Relaxed structures: AlPO4

In AlPO4, every Al atom was replaced by Sc, Ga, Y or In. Each began in the structure of AlPO4, and the atoms and the lattice relaxed within its symmetry.

AlPO4 (P6222), relaxed in HSE06 (VASP):
{"group": "P6_222", "cell": {"a": 5.118, "c": 11.263}, "sites": [["Al", "3c", 0, 0.5, "2/3"], ["O", "12k", 0.1943, 0.422, 0.2439], ["P", "3d", 0, 0.5, "1/6"]]}

AlPO4 (P6222), relaxed in PBEsol (VASP):
{"group": "P6_222", "cell": {"a": 5.14, "c": 11.312}, "sites": [["Al", "3c", 0, 0.5, "2/3"], ["O", "12k", 0.194, 0.4201, 0.2441], ["P", "3d", 0, 0.5, "1/6"]]}

AlPO4 (P6222), relaxed in r2SCAN (VASP):
{"group": "P6_222", "cell": {"a": 5.115, "c": 11.26}, "sites": [["Al", "3c", 0, 0.5, "2/3"], ["O", "12k", 0.1941, 0.4209, 0.244], ["P", "3d", 0, 0.5, "1/6"]]}

AlPO4 (P6222), relaxed in WC (SIESTA):
{"group": "P6_222", "cell": {"a": 5.164, "c": 11.375}, "sites": [["Al", "3c", 0, 0.5, "2/3"], ["O", "12k", 0.1913, 0.4149, 0.2439], ["P", "3d", 0, 0.5, "1/6"]]}

ScPO4 (P6222), relaxed in PBEsol (VASP):
{"group": "P6_222", "cell": {"a": 5.506, "c": 12.233}, "sites": [["O", "12k", 0.1849, 0.4294, 0.2391], ["P", "3d", 0, 0.5, "1/6"], ["Sc", "3c", 0, 0.5, "2/3"]]}

ScPO4 (P6222), relaxed in r2SCAN (VASP):
{"group": "P6_222", "cell": {"a": 5.503, "c": 12.245}, "sites": [["O", "12k", 0.1838, 0.4299, 0.2386], ["P", "3d", 0, 0.5, "1/6"], ["Sc", "3c", 0, 0.5, "2/3"]]}

GaPO4 (P6222), unstable to distortion according to a learned potential, relaxed in HSE06 (VASP):
{"group": "P6_222", "cell": {"a": 5.213, "c": 11.517}, "sites": [["Ga", "3c", 0, 0.5, "2/3"], ["O", "12k", 0.1875, 0.4178, 0.2418], ["P", "3d", 0, 0.5, "1/6"]]}

GaPO4 (P6222), unstable to distortion according to a learned potential, relaxed in PBEsol (VASP):
{"group": "P6_222", "cell": {"a": 5.223, "c": 11.539}, "sites": [["Ga", "3c", 0, 0.5, "2/3"], ["O", "12k", 0.1866, 0.4139, 0.242], ["P", "3d", 0, 0.5, "1/6"]]}

GaPO4 (P6222), unstable to distortion according to a learned potential, relaxed in r2SCAN (VASP):
{"group": "P6_222", "cell": {"a": 5.214, "c": 11.536}, "sites": [["Ga", "3c", 0, 0.5, "2/3"], ["O", "12k", 0.1866, 0.416, 0.2417], ["P", "3d", 0, 0.5, "1/6"]]}

YPO4 (P6222), relaxed in HSE06 (VASP):
{"group": "P6_222", "cell": {"a": 5.715, "c": 12.921}, "sites": [["O", "12k", 0.178, 0.4342, 0.2349], ["P", "3d", 0, 0.5, "1/6"], ["Y", "3c", 0, 0.5, "2/3"]]}

YPO4 (P6222), relaxed in PBEsol (VASP):
{"group": "P6_222", "cell": {"a": 5.73, "c": 12.912}, "sites": [["O", "12k", 0.1787, 0.4332, 0.2355], ["P", "3d", 0, 0.5, "1/6"], ["Y", "3c", 0, 0.5, "2/3"]]}

YPO4 (P6222), relaxed in r2SCAN (VASP):
{"group": "P6_222", "cell": {"a": 5.727, "c": 12.944}, "sites": [["O", "12k", 0.1777, 0.4338, 0.2349], ["P", "3d", 0, 0.5, "1/6"], ["Y", "3c", 0, 0.5, "2/3"]]}

InPO4 (P6222), unstable to distortion according to a learned potential, relaxed in PBEsol (VASP):
{"group": "P6_222", "cell": {"a": 5.512, "c": 12.457}, "sites": [["In", "3c", 0, 0.5, "2/3"], ["O", "12k", 0.1778, 0.4189, 0.2365], ["P", "3d", 0, 0.5, "1/6"]]}

InPO4 (P6222), unstable to distortion according to a learned potential, relaxed in r2SCAN (VASP):
{"group": "P6_222", "cell": {"a": 5.502, "c": 12.457}, "sites": [["In", "3c", 0, 0.5, "2/3"], ["O", "12k", 0.1783, 0.4215, 0.2363], ["P", "3d", 0, 0.5, "1/6"]]}

InPO4 (P6222), unstable to distortion according to a learned potential, relaxed in WC (SIESTA):
{"group": "P6_222", "cell": {"a": 5.504, "c": 12.609}, "sites": [["In", "3c", 0, 0.5, "2/3"], ["O", "12k", 0.1753, 0.4117, 0.236], ["P", "3d", 0, 0.5, "1/6"]]}

ScPO4 (P6222), held on the lattice of AlPO4, relaxed in HSE06 (VASP):
{"group": "P6_222", "cell": {"a": 5.118, "c": 11.263}, "sites": [["O", "12k", 0.1647, 0.3953, 0.2431], ["P", "3d", 0, 0.5, "1/6"], ["Sc", "3c", 0, 0.5, "2/3"]]}

ScPO4 (P6222), held on the lattice of AlPO4, relaxed in PBEsol (VASP):
{"group": "P6_222", "cell": {"a": 5.14, "c": 11.312}, "sites": [["O", "12k", 0.1639, 0.3929, 0.2438], ["P", "3d", 0, 0.5, "1/6"], ["Sc", "3c", 0, 0.5, "2/3"]]}

ScPO4 (P6222), held on the lattice of AlPO4, relaxed in r2SCAN (VASP):
{"group": "P6_222", "cell": {"a": 5.115, "c": 11.259}, "sites": [["O", "12k", 0.1621, 0.3922, 0.2438], ["P", "3d", 0, 0.5, "1/6"], ["Sc", "3c", 0, 0.5, "2/3"]]}
